Relaxed structures: MgSnBi2

In MgSnBi2, one Sn atom in 7 was replaced by Ga or Sb. All runs used one cell of 28 atoms, in which the atoms and the lattice relaxed.

Ga substituting for Sn in MgSnBi2 (R3m), 1 in 7, relaxed in PBE (VASP):
{"group": "R3", "cell": {"a": 12.693, "c": 22.996}, "sites": [["Bi", "3a", 0, 0, 0.381], ["Bi", "3a", 0, 0, 0.8706], ["Bi", "9b", 0.045, 0.225, 0.0439], ["Bi", "9b", 0.0502, 0.2398, 0.5334], ["Bi", "9b", 0.1432, 0.7155, 0.3802], ["Bi", "9b", 0.1449, 0.7132, 0.8668], ["Ga", "3a", 0, 0, 0.9892], ["Mg", "3a", 0, 0, 0.5134], ["Mg", "9b", 0.0476, 0.2405, 0.1747], ["Mg", "9b", 0.1419, 0.7105, 0.5126], ["Sn", "9b", 0.0499, 0.2419, 0.6601], ["Sn", "9b", 0.1438, 0.7176, 0.9935]]}

Sb substituting for Sn in MgSnBi2 (R3m), 1 in 7, relaxed in PBE (VASP):
{"group": "R3", "cell": {"a": 12.868, "c": 22.361}, "sites": [["Bi", "3a", 0, 0, 0.1334], ["Bi", "3a", 0, 0, 0.6192], ["Bi", "9b", 0.0465, 0.8111, 0.2879], ["Bi", "9b", 0.0483, 0.8075, 0.8058], ["Bi", "9b", 0.1382, 0.4233, 0.6174], ["Bi", "9b", 0.1411, 0.4286, 0.1427], ["Mg", "3a", 0, 0, 0.4831], ["Mg", "9b", 0.0494, 0.8118, 0.1522], ["Mg", "9b", 0.1454, 0.4316, 0.4798], ["Sb", "3a", 0, 0, 0.0018], ["Sn", "9b", 0.0462, 0.8087, 0.6744], ["Sn", "9b", 0.1419, 0.429, 0.0107]]}
